Relaxed structures: Cs4Rb2SbBi

One point defect at a time was put into Cs4Rb2SbBi: Rb vacancy (9-fold site); Sb vacancy. The perfect cell has 32 atoms. Its lattice was held, and the atoms relaxed.

A neutral Rb vacancy (9-fold site) in Cs4Rb2SbBi (P-6m2), 32-atom cell, relaxed in r2SCAN:
{"group": "P-6m2", "cell": {"a": 12.982, "c": 11.997}, "sites": [["Bi", "1e", "2/3", "1/3", 0], ["Bi", "3j", 0.1681, 0.3362, 0], ["Cs", "2g", 0, 0, 0.1764], ["Cs", "2i", "2/3", "1/3", 0.3387], ["Cs", "6n", 0.185, 0.3699, 0.3406], ["Cs", "6n", 0.5038, 0.0077, 0.168], ["Rb", "1c", "1/3", "2/3", 0], ["Rb", "3j", 0.3283, 0.1641, 0], ["Rb", "3k", 0.326, 0.163, 0.5], ["Sb", "1b", 0, 0, 0.5], ["Sb", "3k", 0.5053, 0.0106, 0.5]]}

A neutral Rb vacancy (9-fold site) in Cs4Rb2SbBi (P-6m2), 32-atom cell, relaxed in PBEsol:
{"group": "P-6m2", "cell": {"a": 12.775, "c": 11.761}, "sites": [["Bi", "1e", "2/3", "1/3", 0], ["Bi", "3j", 0.1682, 0.3363, 0], ["Cs", "2g", 0, 0, 0.1773], ["Cs", "2i", "2/3", "1/3", 0.3387], ["Cs", "6n", 0.1855, 0.371, 0.34], ["Cs", "6n", 0.5042, 0.0083, 0.1683], ["Rb", "1c", "1/3", "2/3", 0], ["Rb", "3j", 0.3281, 0.1641, 0], ["Rb", "3k", 0.3259, 0.1629, 0.5], ["Sb", "1b", 0, 0, 0.5], ["Sb", "3k", 0.5049, 0.0099, 0.5]]}

A neutral Sb vacancy in Cs4Rb2SbBi (P-6m2), 32-atom cell, relaxed in r2SCAN:
{"group": "P-6m2", "cell": {"a": 12.982, "c": 11.997}, "sites": [["Bi", "1c", "1/3", "2/3", 0], ["Bi", "3j", 0.3344, 0.1672, 0], ["Cs", "2h", "1/3", "2/3", 0.3351], ["Cs", "2i", "2/3", "1/3", 0.1658], ["Cs", "6n", 0.1702, 0.3404, 0.1664], ["Cs", "6n", 0.3054, 0.1527, 0.3282], ["Rb", "1a", 0, 0, 0], ["Rb", "1b", 0, 0, 0.5], ["Rb", "3j", 0.5004, 0.0009, 0], ["Rb", "3k", 0.0014, 0.5007, 0.5], ["Sb", "3k", 0.1664, 0.3328, 0.5]]}

A neutral Sb vacancy in Cs4Rb2SbBi (P-6m2), 32-atom cell, relaxed in PBEsol:
{"group": "P-6m2", "cell": {"a": 12.775, "c": 11.761}, "sites": [["Bi", "1c", "1/3", "2/3", 0], ["Bi", "3j", 0.3348, 0.1674, 0], ["Cs", "2h", "1/3", "2/3", 0.3351], ["Cs", "2i", "2/3", "1/3", 0.1677], ["Cs", "6n", 0.1706, 0.3412, 0.1668], ["Cs", "6n", 0.3037, 0.1519, 0.3275], ["Rb", "1a", 0, 0, 0], ["Rb", "1b", 0, 0, 0.5], ["Rb", "3j", 0.5005, 0.0011, 0], ["Rb", "3k", 0.5004, 0.0008, 0.5], ["Sb", "3k", 0.1663, 0.3326, 0.5]]}
